Relaxed structures: Al7P4As3

The P and As atoms of Al7P4As3 were arranged in different patterns on the sites that they share. All patterns used one cell of 14 atoms with 7 of these sites, and the atoms and the lattice relaxed.

Al7P4As3 (R3m), R3m order with 43% unlike pairs, relaxed in PBE (VASP):
{"group": "R3m", "cell": {"a": 3.96, "c": 67.92}, "sites": [["Al", "3a", 0, 0, 0.1416], ["Al", "3a", 0, 0, 0.2866], ["Al", "3a", 0, 0, 0.4286], ["Al", "3a", 0, 0, 0.5706], ["Al", "3a", 0, 0, 0.7155], ["Al", "3a", 0, 0, 0.8576], ["Al", "3a", 0, 0, 0.9995], ["As", "3a", 0, 0, 0.2501], ["As", "3a", 0, 0, 0.6791], ["As", "3a", 0, 0, 0.8211], ["P", "3a", 0, 0, 0.1065], ["P", "3a", 0, 0, 0.3934], ["P", "3a", 0, 0, 0.5354], ["P", "3a", 0, 0, 0.9644]]}

Al7P4As3 (R3m), R3m order with 29% unlike pairs, relaxed in PBE (VASP):
{"group": "R3m", "cell": {"a": 3.96, "c": 67.924}, "sites": [["Al", "3a", 0, 0, 0.0016], ["Al", "3a", 0, 0, 0.1407], ["Al", "3a", 0, 0, 0.2857], ["Al", "3a", 0, 0, 0.4277], ["Al", "3a", 0, 0, 0.5697], ["Al", "3a", 0, 0, 0.7147], ["Al", "3a", 0, 0, 0.8567], ["As", "3a", 0, 0, 0.2492], ["As", "3a", 0, 0, 0.8203], ["As", "3a", 0, 0, 0.9652], ["P", "3a", 0, 0, 0.1056], ["P", "3a", 0, 0, 0.3926], ["P", "3a", 0, 0, 0.5346], ["P", "3a", 0, 0, 0.6795]]}

Al7P4As3 (R3m), R3m order with 14% unlike pairs, relaxed in PBE (VASP):
{"group": "R3m", "cell": {"a": 3.961, "c": 67.928}, "sites": [["Al", "3a", 0, 0, 0.0004], ["Al", "3a", 0, 0, 0.1424], ["Al", "3a", 0, 0, 0.2844], ["Al", "3a", 0, 0, 0.4294], ["Al", "3a", 0, 0, 0.5685], ["Al", "3a", 0, 0, 0.7163], ["Al", "3a", 0, 0, 0.8555], ["As", "3a", 0, 0, 0.248], ["As", "3a", 0, 0, 0.6799], ["As", "3a", 0, 0, 0.9639], ["P", "3a", 0, 0, 0.1073], ["P", "3a", 0, 0, 0.3942], ["P", "3a", 0, 0, 0.5334], ["P", "3a", 0, 0, 0.8203]]}
